Relaxed structures: SrRhZn

Films of SrRhZn were cut with (010) or (110) faces. Each has the bulk's composition, and bare surfaces. Indices refer to the conventional cell of the ordered crystal (Pnma). The in-plane lattice was held at the bulk's, and all atoms relaxed.

SrRhZn (Pnma), relaxed in PBEsol:
{"group": "Pnma", "cell": {"a": 7.375, "b": 4.48, "c": 7.431}, "sites": [["Rh", "4c", 0.1791, 0.75, 0.5873], ["Sr", "4c", 0.0084, 0.25, 0.8086], ["Zn", "4c", 0.1745, 0.25, 0.4109]]}

SrRhZn (Pnma), relaxed in r2SCAN+D3(BJ)-ATM:
{"group": "Pnma", "cell": {"a": 7.431, "b": 4.497, "c": 7.459}, "sites": [["Rh", "4c", 0.1792, 0.75, 0.5873], ["Sr", "4c", 0.0094, 0.25, 0.8092], ["Zn", "4c", 0.1738, 0.25, 0.411]]}

The (010) surface of SrRhZn (Pnma), 9.0 Å film, relaxed in r2SCAN:
24
Lattice="7.4913 0 0 0 7.471 0 0 0 19.7172" pbc="T T F"
Sr 2.816 3.623 6.029
Sr 0.93 7.358 6.029
Zn 6.044 2.321 6.29
Zn 5.193 6.057 6.29
Rh 4.148 0.805 6.461
Rh 7.089 4.54 6.461
Rh 0.524 2.53 7.943
Rh 3.221 6.266 7.943
Zn 2.602 1.269 8.283
Zn 1.143 5.005 8.283
Sr 5.785 0.448 8.95
Sr 5.452 4.184 8.95
Sr 2.039 3.287 10.767
Sr 1.707 7.023 10.767
Zn 6.348 2.466 11.434
Zn 4.889 6.202 11.434
Rh 4.27 1.205 11.774
Rh 6.967 4.941 11.774
Rh 0.402 2.931 13.257
Rh 3.343 6.666 13.257
Zn 2.298 1.414 13.428
Zn 1.447 5.15 13.428
Sr 6.562 0.113 13.688
Sr 4.675 3.848 13.688

The (010) surface of SrRhZn (Pnma), 9.0 Å film, relaxed in PBEsol:
24
Lattice="7.4307 0 0 0 7.3758 0 0 0 19.7172" pbc="T T F"
Sr 2.696 3.597 6.183
Sr 1.02 7.285 6.183
Zn 6.017 2.263 6.345
Zn 5.129 5.951 6.345
Rh 4.089 0.783 6.572
Rh 7.057 4.471 6.572
Rh 0.526 2.472 8.109
Rh 3.189 6.16 8.109
Zn 2.701 1.307 8.488
Zn 1.014 4.995 8.488
Sr 5.831 0.323 8.909
Sr 5.315 4.011 8.909
Sr 2.115 3.364 10.808
Sr 1.6 7.052 10.808
Zn 6.417 2.381 11.229
Zn 4.729 6.069 11.229
Rh 4.242 1.216 11.608
Rh 6.904 4.904 11.608
Rh 0.373 2.905 13.146
Rh 3.342 6.592 13.146
Zn 2.301 1.425 13.372
Zn 1.414 5.112 13.372
Sr 6.411 0.091 13.535
Sr 4.735 3.779 13.535

The (010) surface of SrRhZn (Pnma), 9.0 Å film, relaxed in r2SCAN+D3(BJ)-ATM:
24
Lattice="7.46 0 0 0 7.4307 0 0 0 19.7172" pbc="T T F"
Sr 2.775 3.615 6.066
Sr 0.955 7.33 6.066
Zn 6.033 2.304 6.305
Zn 5.157 6.019 6.305
Rh 4.126 0.806 6.493
Rh 7.064 4.521 6.493
Rh 0.525 2.508 7.998
Rh 3.205 6.224 7.998
Zn 2.63 1.284 8.345
Zn 1.1 4.999 8.345
Sr 5.801 0.399 8.938
Sr 5.389 4.114 8.938
Sr 2.071 3.316 10.779
Sr 1.659 7.032 10.779
Zn 6.36 2.432 11.372
Zn 4.83 6.147 11.372
Rh 4.255 1.207 11.719
Rh 6.935 4.922 11.719
Rh 0.396 2.909 13.224
Rh 3.334 6.625 13.224
Zn 2.303 1.412 13.412
Zn 1.427 5.127 13.412
Sr 6.505 0.101 13.651
Sr 4.685 3.816 13.651

The (110) surface of SrRhZn (Pnma), 7.7 Å film, relaxed in r2SCAN:
24
Lattice="8.7302 0 0 0 7.4913 0 0 0 20.1061" pbc="T T F"
Zn 5.926 6.757 6.58
Sr 4.707 2.16 6.949
Sr 0.65 6.209 6.913
Rh 1.472 3.464 7.061
Zn 8.054 2.583 7.754
Rh 3.947 6.782 8.067
Rh 7.026 0.447 8.459
Zn 3.087 4.412 8.595
Sr 1.88 1.406 9.06
Sr 6.129 5.109 9.215
Rh 0.594 4.328 9.454
Zn 4.91 0.789 9.884
Zn 8.52 6.702 10.222
Rh 4.106 3.163 10.652
Sr 7.301 2.382 10.891
Sr 2.82 6.085 11.046
Zn 1.613 3.08 11.511
Rh 6.404 7.045 11.647
Rh 0.753 0.709 12.039
Zn 5.377 4.908 12.352
Rh 3.228 4.027 13.045
Sr 4.05 1.282 13.193
Sr 8.724 5.331 13.157
Zn 7.504 0.735 13.526

The (110) surface of SrRhZn (Pnma), 7.7 Å film, relaxed in PBEsol:
24
Lattice="8.6296 0 0 0 7.4307 0 0 0 20.1061" pbc="T T F"
Zn 5.863 6.66 6.578
Sr 0.68 6.15 6.947
Sr 4.637 2.112 6.993
Rh 1.466 3.406 7.073
Zn 7.943 2.546 7.772
Rh 3.907 6.734 8.093
Rh 6.918 0.414 8.48
Zn 3.065 4.366 8.609
Sr 1.85 1.392 9.082
Sr 6.062 5.056 9.219
Rh 0.581 4.279 9.434
Zn 4.839 0.802 9.913
Zn 8.437 6.629 10.193
Rh 4.065 3.151 10.672
Sr 7.213 2.375 10.887
Sr 2.796 6.039 11.024
Zn 1.581 3.064 11.497
Rh 6.358 7.016 11.626
Rh 0.739 0.696 12.013
Zn 5.333 4.884 12.334
Rh 3.179 4.024 13.034
Sr 0.009 5.319 13.113
Sr 3.966 1.281 13.159
Zn 7.412 0.77 13.528

The (110) surface of SrRhZn (Pnma), 7.7 Å film, relaxed in r2SCAN+D3(BJ)-ATM:
24
Lattice="8.6853 0 0 0 7.46 0 0 0 20.1061" pbc="T T F"
Zn 5.897 6.716 6.583
Sr 4.681 2.157 6.945
Sr 0.657 6.184 6.91
Rh 1.478 3.439 7.052
Zn 8.009 2.585 7.758
Rh 3.919 6.747 8.069
Rh 6.997 0.443 8.459
Zn 3.07 4.385 8.607
Sr 1.865 1.393 9.058
Sr 6.099 5.082 9.216
Rh 0.586 4.313 9.45
Zn 4.884 0.787 9.88
Zn 8.478 6.673 10.226
Rh 4.09 3.147 10.656
Sr 7.262 2.378 10.89
Sr 2.811 6.067 11.048
Zn 1.606 3.075 11.499
Rh 6.364 7.017 11.647
Rh 0.757 0.713 12.037
Zn 5.352 4.875 12.348
Rh 3.198 4.021 13.054
Sr 4.019 1.276 13.196
Sr 8.68 5.303 13.161
Zn 7.464 0.744 13.523
